Monoclinic Li8Ge2SO7 from first principles

This crystal was modelled from Li4GeO4 (Cmcm) by replacing 12.5% of the O by S in an ordered pattern.

How was it computed?
We optimised the atoms and lattice with plane-wave PBE in VASP, keeping the symmetry. We then ran the hybrid HSE06@PBE (GPAW) on the result.

Computing times, on virtual CPUs of a shared server
Method | k-points | One run
PBE (VASP) | 4×4×3 | not given
rSCAN (VASP) | 4×4×3 | not given
HSE06@PBE (GPAW) | 2×2×2 | 1.8 min on 2 CPUs
One run is the wall time to compute the 18-atom cell from scratch, at fixed geometry with those k-points, plus any analysis of its bands, orbitals and charges, which differs between methods.

The formation energy's elemental references include the S8 molecule.

What does the calculation predict?
Property | Method and value
Band gap (eV) | PBE gives 2.83, HSE06@PBE gives 4.20
Formation energy (eV/atom) | PBE gives −1.847
Volume per atom (Å³) | PBE gives 10.91
Mean static permittivity | PBE gives 9.9

In PBE the gap is nearly direct; the valence edge is mainly O p and S p; the conduction edge is mainly O s, O p and Ge s.

What is known of its stability?
At 0 K, PBE finds no imaginary vibration at the zone centre. Its PBE energy of mixing from Li4GeO4 and Li4GeS4 in the Cmcm structure is +48 meV/atom.

Where are the atoms?
The crystal is monoclinic (Pm). Its primitive cell in POSCAR format:
Li8Ge2SO7
1.0
4.0015 -3.7102 0
4.2344 3.9574 0
0 0 6.2279
Li S O Ge
8 1 7 2
Direct
0.8711 0.4221 0.75
0.1794 0.5718 0.25
0.8566 0.8478 0.9625
0.1542 0.1694 0.5071
0.1542 0.1694 0.9929
0.8566 0.8478 0.5375
0.3731 0.9045 0.25
0.5613 0.1541 0.75
0.7334 0.6492 0.25
0.2548 0.3733 0.75
0.7869 0.1762 0.0007
0.2124 0.8144 0.5176
0.7869 0.1762 0.4993
0.2124 0.8144 0.9824
0.3354 0.2441 0.25
0.6666 0.7066 0.75
0.3462 0.6706 0.75
0.6587 0.2882 0.25